Relaxed structures: InGaN2

One point defect at a time was put into strained InGaN2: N vacancy; Ga vacancy; In vacancy. The perfect cell has 32 atoms. Its lattice was held, and the atoms relaxed.

A neutral N vacancy in InGaN2 (P-4m2), under -0.5% of biaxial strain in the (001) plane (on the ordered crystal's own axes), 32-atom cell, relaxed in PBEsol:
{"group": "Fmm2", "cell": {"a": 13.28, "b": 13.28, "c": 9.621}, "sites": [["Ga", "8c", 0, 0.1218, 0.6251], ["Ga", "8c", 0, 0.1393, 0.1313], ["Ga", "16e", 0.2493, 0.1238, 0.6242], ["In", "8d", 0.1106, 0, 0.8843], ["In", "8d", 0.1273, 0, 0.3742], ["In", "16e", 0.1264, 0.2486, 0.874], ["N", "4a", 0, 0, 0.5111], ["N", "8b", 0.25, 0.25, 0.0158], ["N", "8c", 0, 0.2453, 0.5115], ["N", "8d", 0.2448, 0, 0.0116], ["N", "16e", 0.1243, 0.1247, 0.2326], ["N", "16e", 0.1249, 0.1227, 0.7357]]}

A neutral Ga vacancy in InGaN2 (P-4m2), under -0.5% of biaxial strain in the (001) plane (on the ordered crystal's own axes), 32-atom cell, spin-polarized, relaxed in PBEsol:
{"group": "I-42m", "cell": {"a": 9.391, "c": 9.621}, "sites": [["Ga", "2b", 0, 0, 0.5], ["Ga", "4c", 0, 0.5, 0], ["Ga", "8i", 0.2441, 0.2441, 0.5025], ["In", "16j", 0.0036, 0.2505, 0.2475], ["N", "8i", 0.1217, 0.1217, 0.388], ["N", "8i", 0.1467, 0.1467, 0.8752], ["N", "16j", 0.1224, 0.3734, 0.6098]]}

A neutral In vacancy in InGaN2 (P-4m2), under -0.5% of biaxial strain in the (001) plane (on the ordered crystal's own axes), 32-atom cell, spin-polarized, relaxed in PBEsol:
{"group": "I-42m", "cell": {"a": 9.391, "c": 9.621}, "sites": [["Ga", "16j", 0.0033, 0.2495, 0.7542], ["In", "2a", 0, 0, 0], ["In", "4c", 0, 0.5, 0], ["In", "8i", 0.24, 0.24, 0.502], ["N", "8i", 0.1279, 0.1279, 0.3462], ["N", "8i", 0.1294, 0.1294, 0.8667], ["N", "16j", 0.1236, 0.3741, 0.64]]}
